Relaxed structures: ScRhCuSi2

One point defect at a time was put into ScRhCuSi2: Si-on-Cu antisite; Si-on-Rh antisite; Cu-on-Rh antisite. The perfect cell has 25 atoms. Its lattice was held, and the atoms relaxed.

ScRhCuSi2 (I-4m2), relaxed in PBEsol:
{"group": "I-4m2", "cell": {"a": 3.831, "c": 10.031}, "sites": [["Cu", "2c", 0, 0.5, 0.25], ["Rh", "2d", 0, 0.5, 0.75], ["Sc", "2a", 0, 0, 0], ["Si", "4e", 0, 0, 0.3864]]}

ScRhCuSi2 (I-4m2), relaxed in r2SCAN+rVV10:
{"group": "I-4m2", "cell": {"a": 3.849, "c": 10.013}, "sites": [["Cu", "2c", 0, 0.5, 0.25], ["Rh", "2d", 0, 0.5, 0.75], ["Sc", "2a", 0, 0, 0], ["Si", "4e", 0, 0, 0.3861]]}

A neutral Si-on-Cu antisite in ScRhCuSi2 (I-4m2), 25-atom cell, relaxed in r2SCAN:
{"group": "I-4", "cell": {"a": 8.638, "c": 10.017}, "sites": [["Cu", "8g", 0.0993, 0.6985, 0.0005], ["Rh", "2a", 0, 0, 0], ["Rh", "8g", 0.0956, 0.71, 0.4989], ["Sc", "2d", 0, 0.5, 0.75], ["Sc", "8g", 0.0985, 0.1985, 0.2461], ["Si", "2b", 0, 0, 0.5], ["Si", "4f", 0, 0.5, 0.1352], ["Si", "8g", 0.1017, 0.2024, 0.8697], ["Si", "8g", 0.1026, 0.2056, 0.6432]]}

A neutral Si-on-Cu antisite in ScRhCuSi2 (I-4m2), 25-atom cell, relaxed in PBEsol:
{"group": "I-4", "cell": {"a": 8.566, "c": 10.031}, "sites": [["Cu", "8g", 0.0995, 0.1984, 0.2506], ["Rh", "2c", 0, 0.5, 0.25], ["Rh", "8g", 0.0953, 0.2103, 0.7486], ["Sc", "2a", 0, 0, 0], ["Sc", "8g", 0.0983, 0.6981, 0.4962], ["Si", "2d", 0, 0.5, 0.75], ["Si", "4e", 0, 0, 0.3857], ["Si", "8g", 0.1017, 0.7029, 0.1197], ["Si", "8g", 0.1028, 0.7063, 0.8943]]}

A neutral Si-on-Cu antisite in ScRhCuSi2 (I-4m2), 25-atom cell, relaxed in r2SCAN+rVV10:
{"group": "I-4", "cell": {"a": 8.607, "c": 10.013}, "sites": [["Cu", "8g", 0.0993, 0.1984, 0.2505], ["Rh", "2c", 0, 0.5, 0.25], ["Rh", "8g", 0.0956, 0.21, 0.7489], ["Sc", "2a", 0, 0, 0], ["Sc", "8g", 0.0984, 0.6984, 0.4961], ["Si", "2d", 0, 0.5, 0.75], ["Si", "4e", 0, 0, 0.3854], ["Si", "8g", 0.1017, 0.7025, 0.1195], ["Si", "8g", 0.1026, 0.7057, 0.8935]]}

A neutral Si-on-Rh antisite in ScRhCuSi2 (I-4m2), 25-atom cell, relaxed in r2SCAN:
{"group": "I-4", "cell": {"a": 8.638, "c": 10.017}, "sites": [["Cu", "2b", 0, 0, 0.5], ["Cu", "8g", 0.0989, 0.7042, 0.0011], ["Rh", "8g", 0.1007, 0.6991, 0.4976], ["Sc", "2d", 0, 0.5, 0.75], ["Sc", "8g", 0.0996, 0.1987, 0.2504], ["Si", "2a", 0, 0, 0], ["Si", "4f", 0, 0.5, 0.1358], ["Si", "8g", 0.0989, 0.1994, 0.633], ["Si", "8g", 0.1023, 0.2065, 0.8612]]}

A neutral Si-on-Rh antisite in ScRhCuSi2 (I-4m2), 25-atom cell, relaxed in PBEsol:
{"group": "I-4", "cell": {"a": 8.566, "c": 10.031}, "sites": [["Cu", "2b", 0, 0, 0.5], ["Cu", "8g", 0.0987, 0.7045, 0.0016], ["Rh", "8g", 0.1005, 0.6992, 0.4974], ["Sc", "2d", 0, 0.5, 0.75], ["Sc", "8g", 0.0995, 0.1982, 0.2497], ["Si", "2a", 0, 0, 0], ["Si", "4f", 0, 0.5, 0.1364], ["Si", "8g", 0.0988, 0.1999, 0.6334], ["Si", "8g", 0.1026, 0.2073, 0.8603]]}

A neutral Si-on-Rh antisite in ScRhCuSi2 (I-4m2), 25-atom cell, relaxed in r2SCAN+rVV10:
{"group": "I-4", "cell": {"a": 8.607, "c": 10.013}, "sites": [["Cu", "2b", 0, 0, 0.5], ["Cu", "8g", 0.0989, 0.7043, 0.0011], ["Rh", "8g", 0.1005, 0.6992, 0.4976], ["Sc", "2d", 0, 0.5, 0.75], ["Sc", "8g", 0.0996, 0.1987, 0.2503], ["Si", "2a", 0, 0, 0], ["Si", "4f", 0, 0.5, 0.136], ["Si", "8g", 0.0989, 0.1995, 0.6333], ["Si", "8g", 0.1024, 0.2065, 0.861]]}

A neutral Cu-on-Rh antisite in ScRhCuSi2 (I-4m2), 25-atom cell, relaxed in r2SCAN:
{"group": "I-4", "cell": {"a": 8.638, "c": 10.017}, "sites": [["Cu", "2a", 0, 0, 0], ["Cu", "2b", 0, 0, 0.5], ["Cu", "8g", 0.0993, 0.7024, 0.0008], ["Rh", "8g", 0.1004, 0.7001, 0.4982], ["Sc", "2d", 0, 0.5, 0.75], ["Sc", "8g", 0.0996, 0.198, 0.2488], ["Si", "4f", 0, 0.5, 0.1353], ["Si", "8g", 0.0994, 0.2008, 0.6347], ["Si", "8g", 0.1003, 0.2016, 0.8632]]}

A neutral Cu-on-Rh antisite in ScRhCuSi2 (I-4m2), 25-atom cell, relaxed in PBEsol:
{"group": "I-4", "cell": {"a": 8.566, "c": 10.031}, "sites": [["Cu", "2a", 0, 0, 0], ["Cu", "2b", 0, 0, 0.5], ["Cu", "8g", 0.0991, 0.7021, 0.0007], ["Rh", "8g", 0.1006, 0.7004, 0.4982], ["Sc", "2d", 0, 0.5, 0.75], ["Sc", "8g", 0.0997, 0.1983, 0.2489], ["Si", "4f", 0, 0.5, 0.1358], ["Si", "8g", 0.0993, 0.201, 0.6355], ["Si", "8g", 0.1002, 0.2012, 0.863]]}

A neutral Cu-on-Rh antisite in ScRhCuSi2 (I-4m2), 25-atom cell, relaxed in r2SCAN+rVV10:
{"group": "I-4", "cell": {"a": 8.607, "c": 10.013}, "sites": [["Cu", "2a", 0, 0, 0], ["Cu", "2b", 0, 0, 0.5], ["Cu", "8g", 0.0992, 0.7023, 0.0008], ["Rh", "8g", 0.1004, 0.7002, 0.4982], ["Sc", "2d", 0, 0.5, 0.75], ["Sc", "8g", 0.0996, 0.1981, 0.2488], ["Si", "4f", 0, 0.5, 0.1355], ["Si", "8g", 0.0994, 0.2008, 0.6351], ["Si", "8g", 0.1002, 0.2014, 0.8631]]}
